Relaxed structures: CrGa4

In CrGa4, a fraction x of the Ga atoms was replaced by Al. Every composition used one cell of 5 atoms with 4 of these sites, and the atoms and the lattice relaxed.

CrGa4 (Im-3m), relaxed in LDA (GPAW):
{"group": "Im-3m", "cell": {"a": 5.528}, "sites": [["Cr", "2a", 0, 0, 0], ["Ga", "8c", 0.25, 0.25, 0.25]]}

CrGa4 (Im-3m), relaxed in vdW-DF3-opt1 (Quantum ESPRESSO):
{"group": "Im-3m", "cell": {"a": 5.587}, "sites": [["Cr", "2a", 0, 0, 0], ["Ga", "8c", 0.25, 0.25, 0.25]]}

CrGa4 (Im-3m), relaxed in SCAN (GPAW):
{"group": "Im-3m", "cell": {"a": 5.578}, "sites": [["Cr", "2a", 0, 0, 0], ["Ga", "8c", 0.25, 0.25, 0.25]]}

CrGa4 (Im-3m), relaxed in HSE06 (our DFT code):
{"group": "Im-3m", "cell": {"a": 5.599}, "sites": [["Cr", "2a", 0, 0, 0], ["Ga", "8c", 0.25, 0.25, 0.25]]}

CrGa4 (Im-3m), relaxed in HISS (our DFT code):
{"group": "Im-3m", "cell": {"a": 5.56}, "sites": [["Cr", "2a", 0, 0, 0], ["Ga", "8c", 0.25, 0.25, 0.25]]}

CrAlGa3 (R-3m), relaxed in PBEsol (our DFT code):
{"group": "R-3m", "cell": {"a": 7.875, "c": 4.879}, "sites": [["Al", "3b", 0, 0, 0.5], ["Cr", "3a", 0, 0, 0], ["Ga", "9d", 0, 0.5, 0.5]]}

CrAlGa3 (R-3m), relaxed in SCAN (GPAW):
{"group": "R-3m", "cell": {"a": 7.873, "c": 4.887}, "sites": [["Al", "3b", 0, 0, 0.5], ["Cr", "3a", 0, 0, 0], ["Ga", "9d", 0, 0.5, 0.5]]}

CrAlGa3 (R-3m), relaxed in HSE06 (our DFT code):
{"group": "R-3m", "cell": {"a": 7.916, "c": 4.861}, "sites": [["Al", "3b", 0, 0, 0.5], ["Cr", "3a", 0, 0, 0], ["Ga", "9d", 0, 0.5, 0.5]]}

CrAl2Ga2 (Fmmm), relaxed in PBEsol (our DFT code):
{"group": "Fmmm", "cell": {"a": 5.627, "b": 7.849, "c": 7.971}, "sites": [["Al", "8d", 0.25, 0, 0.25], ["Cr", "4a", 0, 0, 0], ["Ga", "8e", 0.25, 0.25, 0]]}

CrAl2Ga2 (Fmmm), relaxed in LDA (GPAW):
{"group": "Fmmm", "cell": {"a": 5.579, "b": 7.782, "c": 7.92}, "sites": [["Al", "8d", 0.25, 0, 0.25], ["Cr", "4a", 0, 0, 0], ["Ga", "8e", 0.25, 0.25, 0]]}

CrAl2Ga2 (Fmmm), relaxed in vdW-DF3-opt1 (Quantum ESPRESSO):
{"group": "Fmmm", "cell": {"a": 5.635, "b": 7.865, "c": 7.972}, "sites": [["Al", "8d", 0.25, 0, 0.25], ["Cr", "4a", 0, 0, 0], ["Ga", "8e", 0.25, 0.25, 0]]}

CrAl2Ga2 (Fmmm), relaxed in SCAN (GPAW):
{"group": "Fmmm", "cell": {"a": 5.624, "b": 7.85, "c": 7.991}, "sites": [["Al", "8d", 0.25, 0, 0.25], ["Cr", "4a", 0, 0, 0], ["Ga", "8e", 0.25, 0.25, 0]]}

CrAl2Ga2 (Fmmm), relaxed in HSE06 (our DFT code):
{"group": "Fmmm", "cell": {"a": 5.627, "b": 7.906, "c": 7.935}, "sites": [["Al", "8d", 0.25, 0, 0.25], ["Cr", "4a", 0, 0, 0], ["Ga", "8e", 0.25, 0.25, 0]]}

CrAl2Ga2 (Fmmm), relaxed in HISS (our DFT code):
{"group": "Fmmm", "cell": {"a": 5.593, "b": 7.867, "c": 7.887}, "sites": [["Al", "8d", 0.25, 0, 0.25], ["Cr", "4a", 0, 0, 0], ["Ga", "8e", 0.25, 0.25, 0]]}

CrAl3Ga (R-3m), relaxed in PBEsol (our DFT code):
{"group": "R-3m", "cell": {"a": 7.981, "c": 4.832}, "sites": [["Al", "9d", 0, 0.5, 0.5], ["Cr", "3a", 0, 0, 0], ["Ga", "3b", 0, 0, 0.5]]}

CrAl3Ga (R-3m), relaxed in SCAN (GPAW):
{"group": "R-3m", "cell": {"a": 7.989, "c": 4.832}, "sites": [["Al", "9d", 0, 0.5, 0.5], ["Cr", "3a", 0, 0, 0], ["Ga", "3b", 0, 0, 0.5]]}

CrAl3Ga (R-3m), relaxed in HSE06 (our DFT code):
{"group": "R-3m", "cell": {"a": 7.954, "c": 4.856}, "sites": [["Al", "9d", 0, 0.5, 0.5], ["Cr", "3a", 0, 0, 0], ["Ga", "3b", 0, 0, 0.5]]}

CrAl4 (Im-3m), relaxed in PBEsol (our DFT code):
{"group": "Im-3m", "cell": {"a": 5.642}, "sites": [["Al", "8c", 0.25, 0.25, 0.25], ["Cr", "2a", 0, 0, 0]]}

CrAl4 (Im-3m), relaxed in LDA (GPAW):
{"group": "Im-3m", "cell": {"a": 5.599}, "sites": [["Al", "8c", 0.25, 0.25, 0.25], ["Cr", "2a", 0, 0, 0]]}

CrAl4 (Im-3m), relaxed in vdW-DF3-opt1 (Quantum ESPRESSO):
{"group": "Im-3m", "cell": {"a": 5.65}, "sites": [["Al", "8c", 0.25, 0.25, 0.25], ["Cr", "2a", 0, 0, 0]]}

CrAl4 (Im-3m), relaxed in SCAN (GPAW):
{"group": "Im-3m", "cell": {"a": 5.644}, "sites": [["Al", "8c", 0.25, 0.25, 0.25], ["Cr", "2a", 0, 0, 0]]}

CrAl4 (Im-3m), relaxed in HSE06 (our DFT code):
{"group": "Im-3m", "cell": {"a": 5.631}, "sites": [["Al", "8c", 0.25, 0.25, 0.25], ["Cr", "2a", 0, 0, 0]]}

CrAl4 (Im-3m), relaxed in HISS (our DFT code):
{"group": "Im-3m", "cell": {"a": 5.605}, "sites": [["Al", "8c", 0.25, 0.25, 0.25], ["Cr", "2a", 0, 0, 0]]}
